Orthorhombic HgCoVO4 from first principles

The starting structure is that of LiMgVO4 (Cmcm), with Mg replaced by Co, and Li replaced by Hg.

Method
VASP relaxed the atoms and the lattice in PBE+U, with PBE PAW potentials (O, V_pv, Co, Hg), a 520 eV cutoff, Gaussian smearing of 0.05 eV, U = 3.25 eV on V d, U = 3.32 eV on Co d and 5×5×4 k-points along the computed cell's own vectors. r2SCAN was run once at that geometry, with no U, from the same starting spins. The spins are collinear and spin–orbit coupling is left out, so no moment has an orbital part. An atom's moment is the part within a sphere round it, so the atoms' moments needn't add up to the cell's. In a test, such moments on V to Ni lay typically 0.2 to 0.4 μB from measured ordered moments. In a test, a search of spin orders like the one below ended with antiparallel spins for three in four known antiferromagnets, and with parallel ones for seven in eight ferromagnets.

Computing times, on virtual CPUs of a shared server
Method | k-points | Work | Runs | Total CPU time
PBE+U (VASP) | 5×5×4 | 1 cell of 14 atoms, relaxed | 18 | 37 h
r2SCAN (VASP) | 5×5×4 | 1 cell of 14 atoms, fixed geometry | 1 | 42 min
A total includes any relaxation, mostly from another method's geometry, and further runs for band edges, spin states, other properties or references, whose cells and meshes can differ.

The PBE+U formation energy is against the pure elements, each relaxed by the same method but with no U on V or Co. It includes the fitted corrections of Wang et al. (2021) that the Materials Project uses: −0.687 eV for each O, −1.700 eV for each V and −1.638 eV for each Co. In a test on known compounds, such values lay typically 0.05 eV per atom from measured enthalpies, and over 0.18 in one case of ten. It doesn't show whether the crystal is stable against other compounds.

Structure
The crystal is orthorhombic, Cmcm (No. 63), with a = 5.928 Å, b = 9.112 Å, c = 6.750 Å. These and the sites are of the conventional cell, and the computed one has 14 atoms.

Element | Site | Position | Spin moment in PBE+U (μB) | Spin moment in r2SCAN (μB)
O | 8f | 0, 0.2774, 0.0484 | 0.02 | 0.03
O | 8g | 0.2607, 0.0355, 1/4 | 0.01 | 0.02
V | 4c | 0, 0.1409, 1/4 | 1.07 | 0.98
Co | 4b | 0, 1/2, 0 | 2.74 | 2.69
Hg | 4c | 0, 0.1979, 3/4 | 0.04 | 0.05

Results
Net spin moment of the 14-atom cell: PBE+U gives 8.00 μB, r2SCAN gives 7.85 μB
Formation energy: PBE+U gives −1.501 eV/atom
Volume: PBE+U gives 13.02 Å³ per atom

In PBE+U the state given has parallel spins, and a gap at the computed k-points. Its spins started with sizes of 3 μB on V and 4 μB on Co. The crystal was first relaxed from a start with parallel spins, and two other patterns of signs were then tried at that geometry. The first state is the one given. The nearest other had antiparallel spins that cancel, and lay 18 meV per atom of Co or V above it. An order that wasn't tried may lie lower. The relaxation kept the symmetry of the atoms and their starting spins. Any distortions of under 0.02 Å were then averaged out.